Relaxed structures: Ge3Si3N8

Biaxial strain was applied to Ge3Si3N8 in the (0001) plane. Positive strain is tensile. The atoms and the rest of the lattice relaxed, so that the only stress is the imposed one.

Ge3Si3N8 (P-6), relaxed in optB88-vdW (CP2K):
{"group": "P-6", "cell": {"a": 7.886, "c": 3.019}, "sites": [["Ge", "3j", 0.3981, 0.2296, 0], ["N", "1d", "1/3", "2/3", 0.5], ["N", "1e", "2/3", "1/3", 0], ["N", "3j", 0.0406, 0.348, 0], ["N", "3k", 0.3129, 0.2977, 0.5], ["Si", "3k", 0.1746, 0.414, 0.5]]}

Ge3Si3N8 (P-6), +0.5% biaxial strain in the (0001) plane, relaxed in PBE (VASP):
{"group": "P-6", "cell": {"a": 7.925, "c": 3.009}, "sites": [["Ge", "3j", 0.3992, 0.2284, 0], ["N", "1d", "1/3", "2/3", 0.5], ["N", "1e", "2/3", "1/3", 0], ["N", "3j", 0.041, 0.3453, 0], ["N", "3k", 0.315, 0.2979, 0.5], ["Si", "3k", 0.1763, 0.4136, 0.5]]}

Ge3Si3N8 (P-6), +0.5% biaxial strain in the (0001) plane, relaxed in optB88-vdW (CP2K):
{"group": "P-6", "cell": {"a": 7.928, "c": 3.014}, "sites": [["Ge", "3j", 0.3985, 0.2291, 0], ["N", "1d", "1/3", "2/3", 0.5], ["N", "1e", "2/3", "1/3", 0], ["N", "3j", 0.0409, 0.3476, 0], ["N", "3k", 0.314, 0.2986, 0.5], ["Si", "3k", 0.1755, 0.4142, 0.5]]}

Ge3Si3N8 (P-6), +1% biaxial strain in the (0001) plane, relaxed in PBE (VASP):
{"group": "P-6", "cell": {"a": 7.965, "c": 3.003}, "sites": [["Ge", "3j", 0.3995, 0.2279, 0], ["N", "1d", "1/3", "2/3", 0.5], ["N", "1e", "2/3", "1/3", 0], ["N", "3j", 0.0413, 0.345, 0], ["N", "3k", 0.3158, 0.2986, 0.5], ["Si", "3k", 0.1771, 0.4137, 0.5]]}

Ge3Si3N8 (P-6), +1% biaxial strain in the (0001) plane, relaxed in optB88-vdW (CP2K):
{"group": "P-6", "cell": {"a": 7.967, "c": 3.009}, "sites": [["Ge", "3j", 0.3988, 0.2288, 0], ["N", "1d", "1/3", "2/3", 0.5], ["N", "1e", "2/3", "1/3", 0], ["N", "3j", 0.0412, 0.3473, 0], ["N", "3k", 0.3149, 0.2993, 0.5], ["Si", "3k", 0.1763, 0.4143, 0.5]]}

Ge3Si3N8 (P-6), +1.5% biaxial strain in the (0001) plane, relaxed in PBE (VASP):
{"group": "P-6", "cell": {"a": 8.004, "c": 2.998}, "sites": [["Ge", "3j", 0.3998, 0.2275, 0], ["N", "1d", "1/3", "2/3", 0.5], ["N", "1e", "2/3", "1/3", 0], ["N", "3j", 0.0416, 0.3447, 0], ["N", "3k", 0.3165, 0.2991, 0.5], ["Si", "3k", 0.1779, 0.4139, 0.5]]}

Ge3Si3N8 (P-6), +1.5% biaxial strain in the (0001) plane, relaxed in optB88-vdW (CP2K):
{"group": "P-6", "cell": {"a": 8.007, "c": 3.004}, "sites": [["Ge", "3j", 0.399, 0.2284, 0], ["N", "1d", "1/3", "2/3", 0.5], ["N", "1e", "2/3", "1/3", 0], ["N", "3j", 0.0415, 0.347, 0], ["N", "3k", 0.3157, 0.3, 0.5], ["Si", "3k", 0.177, 0.4145, 0.5]]}

Ge3Si3N8 (P-6), +1.5% biaxial strain in the (0001) plane, other dimensions held, relaxed in PBE (VASP):
{"group": "P-6", "cell": {"a": 8.004, "c": 3.015}, "sites": [["Ge", "3j", 0.3995, 0.2272, 0], ["N", "1d", "1/3", "2/3", 0.5], ["N", "1e", "2/3", "1/3", 0], ["N", "3j", 0.0423, 0.3447, 0], ["N", "3k", 0.3167, 0.2987, 0.5], ["Si", "3k", 0.178, 0.4137, 0.5]]}

Ge3Si3N8 (P-6), +1.5% biaxial strain in the (0001) plane, other dimensions held, relaxed in optB88-vdW (CP2K):
{"group": "P-6", "cell": {"a": 8.007, "c": 3.022}, "sites": [["Ge", "3j", 0.0655, 0.5614, 0], ["N", "1b", 0, 0, 0.5], ["N", "1c", "1/3", "2/3", 0], ["N", "3j", 0.3198, 0.0286, 0], ["N", "3k", 0.3671, 0.3496, 0.5], ["Si", "3k", 0.2524, 0.0962, 0.5]]}
